Relaxed structures: ScAuO2

In ScAuO2, every O atom was replaced by Se or Te. Each began in the structure of ScAuO2, and the atoms and the lattice relaxed within its symmetry.

ScAuO2 (R-3m), relaxed in HSE06 (VASP):
{"group": "R-3m", "cell": {"a": 3.255, "c": 18.192}, "sites": [["Au", "3a", 0, 0, 0], ["O", "6c", 0, 0, 0.1121], ["Sc", "3b", 0, 0, 0.5]]}

ScAuO2 (R-3m), relaxed in vdW-DF-cx (VASP):
{"group": "R-3m", "cell": {"a": 3.221, "c": 18.275}, "sites": [["Au", "3a", 0, 0, 0], ["O", "6c", 0, 0, 0.1118], ["Sc", "3b", 0, 0, 0.5]]}

ScAuO2 (R-3m), relaxed in BEEF-vdW (VASP):
{"group": "R-3m", "cell": {"a": 3.281, "c": 18.538}, "sites": [["Au", "3a", 0, 0, 0], ["O", "6c", 0, 0, 0.1125], ["Sc", "3b", 0, 0, 0.5]]}

ScAuO2 (R-3m), relaxed in SCAN (VASP):
{"group": "R-3m", "cell": {"a": 3.246, "c": 18.123}, "sites": [["Au", "3a", 0, 0, 0], ["O", "6c", 0, 0, 0.1118], ["Sc", "3b", 0, 0, 0.5]]}

ScAuO2 (R-3m), relaxed in vdW-DF2 (SIESTA):
{"group": "R-3m", "cell": {"a": 3.312, "c": 18.947}, "sites": [["Au", "3a", 0, 0, 0], ["O", "6c", 0, 0, 0.1132], ["Sc", "3b", 0, 0, 0.5]]}

ScAuSe2 (R-3m), relaxed in HSE06 (VASP):
{"group": "R-3m", "cell": {"a": 3.989, "c": 23.01}, "sites": [["Au", "3a", 0, 0, 0], ["Sc", "3b", 0, 0, 0.5], ["Se", "6c", 0, 0, 0.1047]]}

ScAuSe2 (R-3m), relaxed in PBEsol (Quantum ESPRESSO):
{"group": "R-3m", "cell": {"a": 3.897, "c": 22.989}, "sites": [["Au", "3a", 0, 0, 0], ["Sc", "3b", 0, 0, 0.5], ["Se", "6c", 0, 0, 0.1039]]}

ScAuSe2 (R-3m), relaxed in r2SCAN (VASP):
{"group": "R-3m", "cell": {"a": 3.966, "c": 23.074}, "sites": [["Au", "3a", 0, 0, 0], ["Sc", "3b", 0, 0, 0.5], ["Se", "6c", 0, 0, 0.1042]]}

ScAuSe2 (R-3m), relaxed in vdW-DF-cx (VASP):
{"group": "R-3m", "cell": {"a": 3.895, "c": 23.209}, "sites": [["Au", "3a", 0, 0, 0], ["Sc", "3b", 0, 0, 0.5], ["Se", "6c", 0, 0, 0.1038]]}

ScAuSe2 (R-3m), relaxed in BEEF-vdW (VASP):
{"group": "R-3m", "cell": {"a": 4.017, "c": 23.374}, "sites": [["Au", "3a", 0, 0, 0], ["Sc", "3b", 0, 0, 0.5], ["Se", "6c", 0, 0, 0.105]]}

ScAuSe2 (R-3m), relaxed in SCAN (VASP):
{"group": "R-3m", "cell": {"a": 3.969, "c": 22.853}, "sites": [["Au", "3a", 0, 0, 0], ["Sc", "3b", 0, 0, 0.5], ["Se", "6c", 0, 0, 0.1039]]}

ScAuSe2 (R-3m), relaxed in vdW-DF2 (SIESTA):
{"group": "R-3m", "cell": {"a": 4.082, "c": 23.998}, "sites": [["Au", "3a", 0, 0, 0], ["Sc", "3b", 0, 0, 0.5], ["Se", "6c", 0, 0, 0.1061]]}

ScAuTe2 (R-3m), relaxed in vdW-DF-cx (VASP):
{"group": "R-3m", "cell": {"a": 4.172, "c": 25.026}, "sites": [["Au", "3a", 0, 0, 0], ["Sc", "3b", 0, 0, 0.5], ["Te", "6c", 0, 0, 0.1026]]}

ScAuTe2 (R-3m), relaxed in BEEF-vdW (VASP):
{"group": "R-3m", "cell": {"a": 4.323, "c": 25.195}, "sites": [["Au", "3a", 0, 0, 0], ["Sc", "3b", 0, 0, 0.5], ["Te", "6c", 0, 0, 0.1039]]}

ScAuTe2 (R-3m), relaxed in SCAN (VASP):
{"group": "R-3m", "cell": {"a": 4.269, "c": 24.594}, "sites": [["Au", "3a", 0, 0, 0], ["Sc", "3b", 0, 0, 0.5], ["Te", "6c", 0, 0, 0.1027]]}
